Relaxed structures: Sc2GeSe

Shear strain was applied to Sc2GeSe between [0001] and [1-100]. The strain is the decrease of the right angle between them, in hundredths of a radian. Indices refer to the conventional cell of the ordered crystal (R-3m). On the cubic axes of the simpler crystal in which Ge and Se aren't told apart, [0001] is of the type <111> and [1-100] is of the type <211>. Only the atoms relaxed in the strained cells.

Sc2GeSe (R-3m), relaxed in r2SCAN+D3(BJ)+SOC (our DFT code):
{"group": "R-3m", "cell": {"a": 3.849, "c": 19.177}, "sites": [["Ge", "3a", 0, 0, 0], ["Sc", "6c", 0, 0, 0.2544], ["Se", "3b", 0, 0, 0.5]]}

Sc2GeSe (R-3m), relaxed in OFR2 (VASP):
{"group": "R-3m", "cell": {"a": 3.844, "c": 19.139}, "sites": [["Ge", "3a", 0, 0, 0], ["Sc", "6c", 0, 0, 0.2543], ["Se", "3b", 0, 0, 0.5]]}

Sc2GeSe (R-3m), relaxed in HSE06 (our DFT code):
{"group": "R-3m", "cell": {"a": 3.874, "c": 19.259}, "sites": [["Ge", "3a", 0, 0, 0], ["Sc", "6c", 0, 0, 0.2549], ["Se", "3b", 0, 0, 0.5]]}

Sc2GeSe (R-3m), relaxed in HISS (our DFT code):
{"group": "R-3m", "cell": {"a": 3.878, "c": 19.24}, "sites": [["Ge", "3a", 0, 0, 0], ["Sc", "6c", 0, 0, 0.2556], ["Se", "3b", 0, 0, 0.5]]}

Sc2GeSe (R-3m), relaxed in LDA (CP2K):
{"group": "R-3m", "cell": {"a": 3.776, "c": 18.881}, "sites": [["Ge", "3a", 0, 0, 0], ["Sc", "6c", 0, 0, 0.2529], ["Se", "3b", 0, 0, 0.5]]}

Sc2GeSe (R-3m), +1.12% shear strain between [0001] and [1-100], relaxed in r2SCAN (our DFT code):
{"group": "C2/m", "cell": {"a": 6.71, "b": 3.874, "c": 6.786, "beta": 108.6}, "sites": [["Ge", "2a", 0, 0, 0], ["Sc", "4i", 0.2445, 0.5, 0.236], ["Se", "2d", 0, 0.5, 0.5]]}

Sc2GeSe (R-3m), +1.12% shear strain between [0001] and [1-100], relaxed in PBEsol (our DFT code):
{"group": "C2/m", "cell": {"a": 6.61, "b": 3.816, "c": 6.707, "beta": 108.54}, "sites": [["Ge", "2a", 0, 0, 0], ["Sc", "4i", 0.2462, 0.5, 0.2405], ["Se", "2d", 0, 0.5, 0.5]]}

Sc2GeSe (R-3m), +1.12% shear strain between [0001] and [1-100], relaxed in r2SCAN+D3(BJ)+SOC (our DFT code):
{"group": "C2/m", "cell": {"a": 6.667, "b": 3.849, "c": 6.744, "beta": 108.6}, "sites": [["Ge", "2a", 0, 0, 0], ["Sc", "4i", 0.2448, 0.5, 0.2368], ["Se", "2d", 0, 0.5, 0.5]]}

Sc2GeSe (R-3m), +1.12% shear strain between [0001] and [1-100], relaxed in OFR2 (VASP):
{"group": "C2/m", "cell": {"a": 6.658, "b": 3.844, "c": 6.731, "beta": 108.61}, "sites": [["Ge", "2a", 0, 0, 0], ["Sc", "4i", 0.2449, 0.5, 0.2371], ["Se", "2d", 0, 0.5, 0.5]]}

Sc2GeSe (R-3m), +1.12% shear strain between [0001] and [1-100], relaxed in HSE06 (our DFT code):
{"group": "C2/m", "cell": {"a": 6.709, "b": 3.874, "c": 6.775, "beta": 108.63}, "sites": [["Ge", "2a", 0, 0, 0], ["Sc", "4i", 0.2442, 0.5, 0.2353], ["Se", "2d", 0, 0.5, 0.5]]}

Sc2GeSe (R-3m), +1.12% shear strain between [0001] and [1-100], relaxed in HISS (our DFT code):
{"group": "C2/m", "cell": {"a": 6.717, "b": 3.878, "c": 6.769, "beta": 108.67}, "sites": [["Ge", "2a", 0, 0, 0], ["Sc", "4i", 0.2434, 0.5, 0.2332], ["Se", "2d", 0, 0.5, 0.5]]}

Sc2GeSe (R-3m), +1.12% shear strain between [0001] and [1-100], relaxed in LDA (CP2K):
{"group": "C2/m", "cell": {"a": 6.54, "b": 3.776, "c": 6.639, "beta": 108.52}, "sites": [["Ge", "2a", 0, 0, 0], ["Sc", "4i", 0.2465, 0.5, 0.2413], ["Se", "2d", 0, 0.5, 0.5]]}

Sc2GeSe (R-3m), +2.25% shear strain between [0001] and [1-100], relaxed in r2SCAN (our DFT code):
{"group": "C2/m", "cell": {"a": 6.711, "b": 3.874, "c": 6.762, "beta": 108.02}, "sites": [["Ge", "2a", 0, 0, 0], ["Sc", "4i", 0.2436, 0.5, 0.236], ["Se", "2d", 0, 0.5, 0.5]]}

Sc2GeSe (R-3m), +2.25% shear strain between [0001] and [1-100], relaxed in PBEsol (our DFT code):
{"group": "C2/m", "cell": {"a": 6.611, "b": 3.816, "c": 6.684, "beta": 107.96}, "sites": [["Ge", "2a", 0, 0, 0], ["Sc", "4i", 0.2455, 0.5, 0.2405], ["Se", "2d", 0, 0.5, 0.5]]}

Sc2GeSe (R-3m), +2.25% shear strain between [0001] and [1-100], relaxed in r2SCAN+D3(BJ)+SOC (our DFT code):
{"group": "C2/m", "cell": {"a": 6.667, "b": 3.849, "c": 6.721, "beta": 108.02}, "sites": [["Ge", "2a", 0, 0, 0], ["Sc", "4i", 0.244, 0.5, 0.2368], ["Se", "2d", 0, 0.5, 0.5]]}

Sc2GeSe (R-3m), +2.25% shear strain between [0001] and [1-100], relaxed in OFR2 (VASP):
{"group": "C2/m", "cell": {"a": 6.659, "b": 3.844, "c": 6.708, "beta": 108.03}, "sites": [["Ge", "2a", 0, 0, 0], ["Sc", "4i", 0.2441, 0.5, 0.237], ["Se", "2d", 0, 0.5, 0.5]]}

Sc2GeSe (R-3m), +2.25% shear strain between [0001] and [1-100], relaxed in HSE06 (our DFT code):
{"group": "C2/m", "cell": {"a": 6.71, "b": 3.874, "c": 6.751, "beta": 108.05}, "sites": [["Ge", "2a", 0, 0, 0], ["Sc", "4i", 0.2433, 0.5, 0.2353], ["Se", "2d", 0, 0.5, 0.5]]}

Sc2GeSe (R-3m), +2.25% shear strain between [0001] and [1-100], relaxed in HISS (our DFT code):
{"group": "C2/m", "cell": {"a": 6.718, "b": 3.878, "c": 6.746, "beta": 108.09}, "sites": [["Ge", "2a", 0, 0, 0], ["Sc", "4i", 0.2424, 0.5, 0.2331], ["Se", "2d", 0, 0.5, 0.5]]}

Sc2GeSe (R-3m), +2.25% shear strain between [0001] and [1-100], relaxed in LDA (CP2K):
{"group": "C2/m", "cell": {"a": 6.54, "b": 3.776, "c": 6.616, "beta": 107.94}, "sites": [["Ge", "2a", 0, 0, 0], ["Sc", "4i", 0.2459, 0.5, 0.2412], ["Se", "2d", 0, 0.5, 0.5]]}

Sc2GeSe (R-3m), +3.38% shear strain between [0001] and [1-100], relaxed in r2SCAN (our DFT code):
{"group": "C2/m", "cell": {"a": 6.711, "b": 3.874, "c": 6.739, "beta": 107.44}, "sites": [["Ge", "2a", 0, 0, 0], ["Sc", "4i", 0.2428, 0.5, 0.2359], ["Se", "2d", 0, 0.5, 0.5]]}

Sc2GeSe (R-3m), +3.38% shear strain between [0001] and [1-100], relaxed in PBEsol (our DFT code):
{"group": "C2/m", "cell": {"a": 6.611, "b": 3.816, "c": 6.66, "beta": 107.37}, "sites": [["Ge", "2a", 0, 0, 0], ["Sc", "4i", 0.2448, 0.5, 0.2404], ["Se", "2d", 0, 0.5, 0.5]]}

Sc2GeSe (R-3m), +3.38% shear strain between [0001] and [1-100], relaxed in r2SCAN+D3(BJ)+SOC (our DFT code):
{"group": "C2/m", "cell": {"a": 6.668, "b": 3.849, "c": 6.697, "beta": 107.43}, "sites": [["Ge", "2a", 0, 0, 0], ["Sc", "4i", 0.2432, 0.5, 0.2367], ["Se", "2d", 0, 0.5, 0.5]]}

Sc2GeSe (R-3m), +3.38% shear strain between [0001] and [1-100], relaxed in OFR2 (VASP):
{"group": "C2/m", "cell": {"a": 6.659, "b": 3.844, "c": 6.685, "beta": 107.45}, "sites": [["Ge", "2a", 0, 0, 0], ["Sc", "4i", 0.2433, 0.5, 0.2369], ["Se", "2d", 0, 0.5, 0.5]]}

Sc2GeSe (R-3m), +3.38% shear strain between [0001] and [1-100], relaxed in HSE06 (our DFT code):
{"group": "C2/m", "cell": {"a": 6.71, "b": 3.874, "c": 6.728, "beta": 107.47}, "sites": [["Ge", "2a", 0, 0, 0], ["Sc", "4i", 0.2424, 0.5, 0.2352], ["Se", "2d", 0, 0.5, 0.5]]}

Sc2GeSe (R-3m), +3.38% shear strain between [0001] and [1-100], relaxed in HISS (our DFT code):
{"group": "C2/m", "cell": {"a": 6.718, "b": 3.878, "c": 6.722, "beta": 107.51}, "sites": [["Ge", "2a", 0, 0, 0], ["Sc", "4i", 0.2415, 0.5, 0.233], ["Se", "2d", 0, 0.5, 0.5]]}

Sc2GeSe (R-3m), +3.38% shear strain between [0001] and [1-100], relaxed in LDA (CP2K):
{"group": "C2/m", "cell": {"a": 6.541, "b": 3.776, "c": 6.593, "beta": 107.36}, "sites": [["Ge", "2a", 0, 0, 0], ["Sc", "4i", 0.2453, 0.5, 0.2411], ["Se", "2d", 0, 0.5, 0.5]]}
